Trigonal Mn3Sn2Se2 from first principles

Mn3Sn2Se2 was built from Mn3Sn2S2 (R-3m) by replacing S by Se.

Structure relaxed by PBEsol in the program VASP. Also run on that structure: the hybrid HSE06 (VASP).

Computing times, on virtual CPUs of a shared AMD EPYC server
Method | k-points | One run
PBEsol (VASP) | 9×9×9 | not given
SCAN (VASP) | 9×9×9 | not given
HSE06 (VASP) | 5×5×5 | not given
PBEsol+DMFT (w2dynamics) | 8×8×8 | 8.9 min on 8 CPUs
One run is the wall time to compute the 7-atom cell from scratch, at fixed geometry with those k-points, plus any analysis of its bands, orbitals and charges, which differs between methods. DMFT's k-points and times are for primitive cells, which can have fewer atoms, and one run covers its bands and all the iterations of its loop.

The formation energy's elemental references include antiferromagnetic fcc Mn. The anisotropy is the energy with the spins across an axis, as a mean over such directions, less that with them along it. Here that axis is the crystal's main axis of symmetry. It is the spin-orbit part alone, with no dipolar or shape energy, for a perfectly ordered crystal at 0 K, from the magnetic force theorem on a finer k-mesh than the one listed (in the first method, 15×15×15). In tests on 17 metals, PBEsol gave the measured sign for 16, but came within a factor of two for only 10. A semiconductor whose gap it closes can get the wrong sign, as MnTe did. Bulk Mn3Sn2Se2 was computed with parallel spins. At its relaxed geometry under PBEsol, one antiparallel start ends about 110 meV per magnetic atom higher, and no other order was tried.

Property | PBEsol | HSE06
Formation energy (eV/atom) | −0.250 | n/a
Spin moment per atom (μB) | 0.75 | 1.41
Volume per atom (Å³) | 16.87 | n/a
Magnetocrystalline anisotropy (positive for an easy axis), in meV/atom | 0.092 | n/a

It has no band gap in PBEsol, and the states at the Fermi level are mainly Mn d. Dynamical mean-field theory (PBEsol+DMFT in w2dynamics; U = 6.8 eV and J = 0.76 eV on Mn d; a static U of 3 eV on Se p) describes the paramagnet at 600 K. Such results depend on U and J, and some true Mott insulators stay metals. The paramagnet is a bad metal, in which d electrons of Mn scatter too strongly to form quasiparticles, so it has no mass enhancement. It has unscreened d moments of up to 2.4 μB.

At 0 K, the machine-learned potential SevenNet-l3i5 finds it unstable, with imaginary vibration in a supercell of 56 atoms (down to 69i cm⁻¹).

data_Mn3Sn2Se2
_symmetry_space_group_name_H-M 'R-3m'
_symmetry_Int_Tables_number 166
_cell_length_a 5.391
_cell_length_b 5.391
_cell_length_c 14.081
_cell_angle_alpha 90
_cell_angle_beta 90
_cell_angle_gamma 120
loop_
_atom_site_label
_atom_site_fract_x
_atom_site_fract_y
_atom_site_fract_z
Se1 0 0 0.2893
Mn1 0 0.5 0.5
Sn1 0 0 0
Sn2 0 0 0.5